Relaxed structures: HfTiO4

In HfTiO4 at 5 GPa, every O atom was replaced by S or Se. Each began in the structure of HfTiO4, and the atoms and the lattice relaxed at 5 GPa within its symmetry.

HfTiS4 (Pmmn), at 5 GPa, relaxed in PBE (VASP):
{"group": "Pmmn", "origin": 2, "cell": {"a": 4.22, "b": 4.271, "c": 12.296}, "sites": [["Hf", "2a", 0.25, 0.25, 0.8705], ["S", "2b", 0.25, 0.75, 0.0232], ["S", "2b", 0.25, 0.75, 0.2837], ["S", "2b", 0.25, 0.75, 0.5256], ["S", "2b", 0.25, 0.75, 0.7665], ["Ti", "2a", 0.25, 0.25, 0.3782]]}

HfTiSe4 (Pmmn), at 5 GPa, relaxed in PBE (VASP):
{"group": "Pmmn", "origin": 2, "cell": {"a": 3.56, "b": 5.226, "c": 14.609}, "sites": [["Hf", "2a", 0.25, 0.25, 0.8234], ["Se", "2b", 0.25, 0.75, 0.0546], ["Se", "2b", 0.25, 0.75, 0.319], ["Se", "2b", 0.25, 0.75, 0.557], ["Se", "2b", 0.25, 0.75, 0.8033], ["Ti", "2a", 0.25, 0.25, 0.3309]]}
